Relaxed structures: CdAl2S3Se

One point defect at a time was put into CdAl2S3Se: Cd vacancy; Al interstitial. The perfect cell has 35 atoms. Its lattice was held, and the atoms relaxed.

CdAl2S3Se (P1), relaxed in HSE06:
35
Lattice="2.6734 8.4679 -5.1638 8.4613 -2.9294 -5.1578 -8.5228 2.7683 -5.1805" pbc="T T T"
Al -0.141 8.362 -12.881
S 4.089 3.891 -11.689
S 1.338 7.132 -11.694
S -1.623 9.59 -11.696
Al 2.77 2.644 -10.34
Cd -0.123 5.534 -10.343
Cd 5.513 5.535 -10.335
Al -2.942 8.342 -10.347
Al 2.694 8.342 -10.339
S -1.621 1.325 -8.989
S 4.015 1.326 -8.981
S -1.697 7.024 -8.988
S 3.939 7.025 -8.98
Se 1.424 3.978 -8.872
Se 7.06 3.979 -8.864
Se -4.288 9.677 -8.879
Al 2.822 -0.106 -7.709
Al -2.89 5.592 -7.716
Al 2.746 5.593 -7.708
S 4.301 -1.336 -6.522
S 1.34 1.122 -6.524
S 6.976 1.122 -6.516
S -7.047 4.363 -6.537
S -1.411 4.363 -6.529
S 4.225 4.363 -6.521
S 1.264 6.821 -6.523
Al 5.656 -0.125 -5.167
Cd -8.508 2.765 -5.186
Cd -2.872 2.765 -5.178
Cd 2.764 2.765 -5.17
Al -0.056 5.573 -5.174
S 1.189 4.256 -3.815
Se -1.325 1.209 -3.708
Se 4.311 1.21 -3.7
Al -0.004 2.824 -2.543

CdAl2S3Se (P1), relaxed in PBEsol:
35
Lattice="2.6332 8.3356 -5.1547 8.3374 -2.8794 -5.1401 -8.3925 2.7314 -5.1595" pbc="T T T"
Al -0.134 8.239 -12.844
S 4.002 3.887 -11.68
S 1.352 6.977 -11.689
S -1.626 9.495 -11.69
Al 2.734 2.612 -10.304
Cd -0.116 5.458 -10.308
Cd 5.435 5.457 -10.303
Al -2.894 8.22 -10.314
Al 2.657 8.218 -10.309
S -1.541 1.348 -8.925
S 4.01 1.347 -8.92
S -1.618 6.955 -8.929
S 3.933 6.953 -8.925
Se 1.353 3.888 -8.817
Se 6.904 3.887 -8.812
Se -4.275 9.497 -8.826
Al 2.784 -0.098 -7.684
Al -2.844 5.51 -7.694
Al 2.707 5.509 -7.689
S 4.27 -1.36 -6.529
S 1.292 1.158 -6.53
S 6.843 1.157 -6.526
S -6.909 4.249 -6.544
S -1.358 4.248 -6.539
S 4.193 4.246 -6.534
S 1.215 6.765 -6.535
Cd -8.377 2.731 -5.163
Cd -2.826 2.73 -5.158
Cd 2.725 2.728 -5.154
Al -0.053 5.49 -5.159
Al 5.575 -0.119 -5.15
S 1.224 4.225 -3.775
Se -1.357 1.16 -3.667
Se 4.194 1.158 -3.662
Al -0.003 2.78 -2.539

A neutral Cd vacancy in CdAl2S3Se (P1), 35-atom cell, relaxed in HSE06:
34
Lattice="2.6734 8.4679 -5.1638 8.4613 -2.9294 -5.1578 -8.5228 2.7683 -5.1805" pbc="T T T"
Al -0.075 8.454 -12.925
S 4.063 3.96 -11.685
S 1.346 7.155 -11.689
S -1.663 9.552 -11.724
Al -3.099 8.196 -10.593
Al 2.637 2.69 -10.419
Cd -0.203 5.612 -10.385
Cd 5.523 5.534 -10.335
Al 2.672 8.322 -10.288
Se -4.965 9.39 -9.584
S 3.975 1.315 -9.124
S -1.55 1.329 -9.014
S 3.989 7.034 -8.96
S -1.824 7.127 -9.031
Se 7.149 4.034 -8.909
Se 1.361 4.072 -8.878
Se -4.219 4.005 -8.818
Al 2.905 5.47 -7.756
Al -2.911 5.658 -7.697
Al 3.039 0.319 -7.425
S 4.326 4.019 -6.787
S 4.269 -1.252 -6.511
S 6.916 1.14 -6.503
S 1.277 1.203 -6.485
S -1.35 4.484 -6.519
S -7.131 4.303 -6.415
S 1.955 6.682 -5.998
Cd -2.815 2.714 -5.257
Cd 2.784 2.848 -5.057
Al 0.051 5.547 -5.069
Al 5.717 -0.12 -5.048
Se -1.375 1.167 -3.677
S 1.135 4.159 -3.703
Al -0.038 2.72 -2.391

A neutral Cd vacancy in CdAl2S3Se (P1), 35-atom cell, relaxed in PBEsol:
34
Lattice="2.6332 8.3356 -5.1547 8.3374 -2.8794 -5.1401 -8.3925 2.7314 -5.1595" pbc="T T T"
Al -0.105 8.352 -12.911
S 3.995 3.945 -11.699
S 1.307 7 -11.703
S -1.63 9.514 -11.673
Al -2.888 8.082 -10.462
Cd -0.174 5.456 -10.35
Al 2.636 2.695 -10.347
Cd 5.446 5.477 -10.328
Al 2.606 8.202 -10.295
Se -4.701 9.206 -9.212
S -1.58 1.281 -9.139
S 3.905 1.335 -9.012
S -1.641 7.001 -8.921
S 4.001 7.027 -8.922
Se 6.957 3.937 -8.845
Se 1.388 4.079 -8.742
Al 2.565 -0.006 -7.833
Al -2.843 5.535 -7.676
Al 2.941 5.525 -7.62
S 4.056 -1.27 -6.672
S 4.329 4.012 -6.686
S 1.133 1.194 -6.591
S 6.771 1.171 -6.568
S -1.258 4.39 -6.482
S -7.046 4.228 -6.298
S 2.112 6.786 -5.756
Al 5.509 -0.133 -5.184
Cd 2.72 2.664 -5.203
Cd -2.759 2.759 -5.152
Al 0.115 5.512 -5.004
S 1.223 4.061 -3.716
Se -1.402 1.111 -3.625
Se 4.184 1.174 -3.641
Al -0.024 2.673 -2.395

A neutral Cd vacancy in CdAl2S3Se (P1), 35-atom cell, relaxed in r2SCAN:
34
Lattice="2.6741 8.4544 -5.1608 8.4471 -2.9178 -5.1522 -8.5009 2.7633 -5.1659" pbc="T T T"
Al -0.063 8.44 -12.908
S 4.05 3.964 -11.681
S 1.359 7.132 -11.681
S -1.647 9.548 -11.708
Al -3.066 8.197 -10.555
Al 2.638 2.692 -10.402
Cd -0.199 5.601 -10.372
Cd 5.514 5.529 -10.326
Al 2.677 8.31 -10.28
Se -4.921 9.385 -9.519
S 3.985 1.331 -9.106
S -1.541 1.321 -9.013
S -1.794 7.123 -8.997
Se 7.131 4.024 -8.897
Se 1.371 4.08 -8.855
S 4.002 7.042 -8.941
Se -4.208 3.992 -8.799
Al 2.914 5.483 -7.734
Al -2.897 5.648 -7.683
Al 3.002 0.295 -7.454
S 4.336 4.028 -6.769
S 4.248 -1.258 -6.524
S 6.893 1.145 -6.509
S 1.264 1.208 -6.489
S -1.328 4.475 -6.513
S -7.121 4.283 -6.386
S 1.971 6.707 -5.969
Cd -2.796 2.72 -5.249
Al 5.697 -0.123 -5.058
Cd 2.786 2.839 -5.064
Al 0.066 5.544 -5.058
Se -1.381 1.152 -3.667
S 1.141 4.146 -3.694
Al -0.041 2.707 -2.39

A neutral Al interstitial in CdAl2S3Se (P1), 35-atom cell, spin-polarized, relaxed in HSE06:
36
Lattice="2.6734 8.4679 -5.1638 8.4613 -2.9294 -5.1578 -8.5228 2.7683 -5.1805" pbc="T T T"
Al -0.344 8.482 -12.954
Al 2.97 5.726 -11.948
S 1.135 7.364 -11.638
S -1.735 9.63 -11.593
Cd -0.057 5.463 -10.386
Cd 11.023 5.561 -10.358
Al 2.78 2.596 -10.277
Cd 5.213 5.934 -10.303
Al 2.935 8.088 -10.265
Al -2.926 8.218 -10.299
S 4.009 1.252 -8.951
S -1.663 1.378 -8.973
Se 6.886 4.119 -8.959
S -1.646 6.933 -8.961
Se -4.312 9.675 -8.884
Se 1.531 4.045 -8.831
S 4.005 7.267 -8.412
Al -2.765 5.392 -7.757
Al 2.847 -0.129 -7.613
Al 2.779 5.632 -7.54
S 4.372 -1.392 -6.566
S 6.962 1.157 -6.551
S 1.357 1.082 -6.46
S -1.328 4.22 -6.487
S -4.201 6.547 -6.486
S 4.2 4.279 -6.422
S -7.091 4.388 -6.442
S 1.181 6.794 -6.448
Al 5.655 -0.123 -5.231
Cd -2.82 2.671 -5.082
Cd 2.697 2.746 -5.078
Al -0.169 5.596 -5.109
S 1.162 4.318 -3.75
Se 4.306 1.133 -3.72
Se -1.195 1.154 -3.725
Al -0.013 2.815 -2.519

A neutral Al interstitial in CdAl2S3Se (P1), 35-atom cell, spin-polarized, relaxed in PBEsol:
36
Lattice="2.6332 8.3356 -5.1547 8.3374 -2.8794 -5.1401 -8.3925 2.7314 -5.1595" pbc="T T T"
Al -0.389 8.417 -12.945
Al 2.818 5.596 -11.94
S 1.086 7.276 -11.645
S -1.761 9.573 -11.563
Cd -0.005 5.355 -10.364
Cd 10.859 5.491 -10.312
Cd 5.1 5.839 -10.32
Al 2.908 7.929 -10.254
Al -2.861 8.085 -10.262
Al 2.743 2.578 -10.221
S 4.012 1.281 -8.879
S -1.594 1.425 -8.923
Se 6.715 4.051 -8.927
S -1.543 6.843 -8.914
Se -4.287 9.507 -8.847
Se 1.448 3.927 -8.722
S 4.003 7.158 -8.382
Al -2.681 5.281 -7.746
Al 2.808 -0.114 -7.583
Al 2.75 5.538 -7.507
S 4.325 -1.433 -6.58
S 6.828 1.201 -6.579
S 1.303 1.116 -6.459
S -1.251 4.098 -6.461
S -4.136 6.47 -6.495
S 1.141 6.742 -6.46
S 4.181 4.152 -6.431
S -6.937 4.274 -6.438
Al 5.566 -0.114 -5.242
Cd 2.655 2.714 -5.054
Al -0.155 5.53 -5.079
Cd -2.77 2.633 -5.043
Se -1.186 1.106 -3.692
Se 4.196 1.078 -3.688
S 1.228 4.317 -3.673
Al 0.003 2.775 -2.497

A neutral Al interstitial in CdAl2S3Se (P1), 35-atom cell, spin-polarized, relaxed in r2SCAN:
36
Lattice="2.6741 8.4544 -5.1608 8.4471 -2.9178 -5.1522 -8.5009 2.7633 -5.1659" pbc="T T T"
Al -0.337 8.48 -12.939
Al 2.963 5.73 -11.949
S 1.141 7.353 -11.634
S -1.726 9.625 -11.571
Cd -0.038 5.452 -10.371
Cd 11.006 5.565 -10.358
Al 2.787 2.604 -10.255
Cd 5.193 5.929 -10.305
Al 2.954 8.059 -10.256
Al -2.904 8.201 -10.278
Se 6.865 4.123 -8.953
S 4.028 1.274 -8.93
S -1.644 1.392 -8.949
S -1.621 6.927 -8.936
Se -4.298 9.663 -8.871
Se 1.525 4.028 -8.8
S 4.013 7.253 -8.385
Al -2.75 5.382 -7.744
Al 2.858 -0.111 -7.605
Al 2.781 5.619 -7.52
S 4.372 -1.395 -6.567
S 6.943 1.168 -6.552
S 1.354 1.089 -6.455
S -1.315 4.205 -6.476
S -4.201 6.547 -6.492
S 4.205 4.26 -6.412
S -7.06 4.379 -6.429
S 1.174 6.787 -6.444
Al 5.646 -0.12 -5.228
Cd -2.803 2.664 -5.065
Cd 2.689 2.744 -5.063
Al -0.169 5.592 -5.098
Se -1.185 1.141 -3.714
Se 4.293 1.126 -3.712
S 1.168 4.323 -3.733
Al -0.012 2.809 -2.515
